Relaxed structures: CsBiF6

Shear strain was applied to CsBiF6 between [1-100] and [0001]. The strain is the decrease of the right angle between them, in hundredths of a radian. Only the atoms relaxed in the strained cells.

CsBiF6 (R-3), +1.8% shear strain between [1-100] and [0001], relaxed in PBE (VASP):
{"group": "P-1", "cell": {"a": 5.492, "b": 5.558, "c": 5.558, "alpha": 95.81, "beta": 96.57, "gamma": 96.57}, "sites": [["Bi", "1a", 0, 0, 0], ["Cs", "1h", 0.5, 0.5, 0.5], ["F", "2i", 0.0821, 0.7025, 0.7928], ["F", "2i", 0.2101, 0.9189, 0.3011], ["F", "2i", 0.303, 0.2111, 0.9212]]}

CsBiF6 (R-3), +3.6% shear strain between [1-100] and [0001], relaxed in PBE (VASP):
{"group": "P-1", "cell": {"a": 5.449, "b": 5.58, "c": 5.58, "alpha": 95.31, "beta": 96.83, "gamma": 96.83}, "sites": [["Bi", "1a", 0, 0, 0], ["Cs", "1h", 0.5, 0.5, 0.5], ["F", "2i", 0.0829, 0.7055, 0.7946], ["F", "2i", 0.2109, 0.918, 0.3013], ["F", "2i", 0.3057, 0.2124, 0.9227]]}
